Hexagonal Mg2IrAl3 from first principles

Mg2IrAl3 was derived from Mg2NiAl3 (P63/mmc) by replacing Ni by Ir.

We optimised the atoms and lattice with plane-wave r2SCAN in our DFT code, keeping the symmetry. For comparison we relaxed it with PBEsol (our DFT code).

Computing times, on virtual CPUs of a shared AMD EPYC server
Method | k-points | One run
r2SCAN (our DFT code) | 7×7×4 | 36 s on 1 CPU
PBEsol (our DFT code) | 7×7×4 | 21 s on 1 CPU
r2SCAN+rVV10 (VASP) | 7×7×4 | not given
TASK (VASP) | 7×7×4 | not given
HSE06 (our DFT code) | 7×7×4 | 70 s on 6 CPUs
HISS+SOC (our DFT code) | 7×7×4 | 4.4 min on 16 CPUs
One run is the wall time to compute the 12-atom cell from scratch, at fixed geometry with those k-points, plus any analysis of its bands, orbitals and charges, which differs between methods.

The resistivity is only the part that phonons cause in a perfect, ordered crystal, by the Boltzmann equation with harmonic phonons and no thermal expansion. In tests, half of 74 compounds measured 1.1 to 2 times r2SCAN's value, or 1.2 to 2.1 times PBEsol's, in part from their defects. A quarter measured more, carbides often several times as much, and a few about a third less than was computed. Spin-orbit coupling is left out, and can matter with Ir: in tests with Ta, W, Re, Ir and Pt, leaving it out put the resistivity 4 to 36% low. The mean over directions is the inverse of the mean conductivity, and is near a polycrystal's value.

Method | Formation energy (eV/atom) | Volume per atom (Å³) | Resistivity from phonons at 300 K (mean over directions), in μΩ cm | Bulk modulus (GPa)
r2SCAN | −0.484 | 16.62 | 25.3 | n/a
PBEsol | −0.419 | 16.59 | 26.1 | 105

It has no band gap in r2SCAN. It has none in HSE06 or HISS+SOC either.

At 0 K, r2SCAN finds no imaginary vibration in a supercell of 96 atoms.

The crystal is hexagonal (P63/mmc). Its primitive cell in POSCAR format:
Mg2IrAl3
1.0
5.225 0 0
-2.6125 4.525 0
0 0 8.4357
Mg Al Ir
4 6 2
Direct
0.3333 0.6667 0.0562
0.6667 0.3333 0.9438
0.6667 0.3333 0.5562
0.3333 0.6667 0.4438
0.8353 0.6706 0.25
0.1647 0.3294 0.75
0.1647 0.8353 0.75
0.8353 0.1647 0.25
0.3294 0.1647 0.25
0.6706 0.8353 0.75
0 0 0
0 0 0.5